Relaxed structures: In4P3Sb

In In4P3Sb, every In atom was replaced by Al or Ga. Each began in the structure of In4P3Sb, and the atoms and the lattice relaxed within its symmetry.

In4P3Sb (I-42m), relaxed in r2SCAN:
{"group": "I-42m", "cell": {"a": 6.07, "c": 12.104}, "sites": [["In", "8i", 0.234, 0.234, 0.369], ["P", "2b", 0, 0, 0.5], ["P", "4d", 0, 0.5, 0.25], ["Sb", "2a", 0, 0, 0]]}

Al4P3Sb (I-42m), relaxed in r2SCAN:
{"group": "I-42m", "cell": {"a": 5.652, "c": 11.265}, "sites": [["Al", "8i", 0.2319, 0.2319, 0.3682], ["P", "2b", 0, 0, 0.5], ["P", "4d", 0, 0.5, 0.25], ["Sb", "2a", 0, 0, 0]]}

Al4P3Sb (I-42m), relaxed in PBEsol:
{"group": "I-42m", "cell": {"a": 5.641, "c": 11.234}, "sites": [["Al", "8i", 0.2316, 0.2316, 0.3681], ["P", "2b", 0, 0, 0.5], ["P", "4d", 0, 0.5, 0.25], ["Sb", "2a", 0, 0, 0]]}

Ga4P3Sb (I-42m), relaxed in r2SCAN:
{"group": "I-42m", "cell": {"a": 5.622, "c": 11.212}, "sites": [["Ga", "8i", 0.2324, 0.2324, 0.3687], ["P", "2b", 0, 0, 0.5], ["P", "4d", 0, 0.5, 0.25], ["Sb", "2a", 0, 0, 0]]}

Ga4P3Sb (I-42m), held on the lattice of In4P3Sb, relaxed in r2SCAN:
{"group": "I-42m", "cell": {"a": 6.07, "c": 12.105}, "sites": [["Ga", "8i", 0.2342, 0.2342, 0.3699], ["P", "2b", 0, 0, 0.5], ["P", "4d", 0, 0.5, 0.25], ["Sb", "2a", 0, 0, 0]]}

Ga4P3Sb (I-42m), held on the lattice of In4P3Sb, relaxed in PBEsol:
{"group": "I-42m", "cell": {"a": 6.039, "c": 12.038}, "sites": [["Ga", "8i", 0.2338, 0.2338, 0.3697], ["P", "2b", 0, 0, 0.5], ["P", "4d", 0, 0.5, 0.25], ["Sb", "2a", 0, 0, 0]]}
